Relaxed structures: CdInGaO4

One point defect at a time was put into CdInGaO4: O vacancy (next to 1 Cd, 1 Ga and 2 In); In vacancy. The perfect cell has 28 atoms. Its lattice was held, and the atoms relaxed.

A neutral O vacancy (next to 1 Cd, 1 Ga and 2 In) in CdInGaO4 (Imma), 28-atom cell, relaxed in PBE (VASP):
27
Lattice="-6.2818 0 0 0 -6.4991 0 0 0 9.0511" pbc="T T T"
O -4.859 -1.625 0.155
O -1.483 -1.625 0.299
Cd -3.182 -4.874 1.189
Ga -4.688 -1.625 2.076
O -6.243 -2.969 2.207
O -6.243 -0.281 2.207
Ga -1.537 -1.625 2.317
O -3.211 -2.953 2.394
O -3.211 -0.296 2.394
Cd -0.022 -4.874 3.408
O -1.633 -1.625 4.307
In -3.188 -3.197 4.603
In -3.188 -0.053 4.603
O -1.768 -4.874 4.736
O -4.602 -4.874 4.79
Cd -5.887 -1.625 5.432
O -3.132 -6.206 6.771
O -0.007 -6.248 6.831
Ga -4.738 -4.874 6.816
Ga -1.559 -4.874 6.765
O -3.132 -3.543 6.771
O -0.007 -3.501 6.831
Cd -3.115 -1.625 7.851
O -4.872 -4.874 8.844
O -1.476 -4.874 8.846
In -0.047 -3.249 9.017
In -0.047 -0.001 9.017
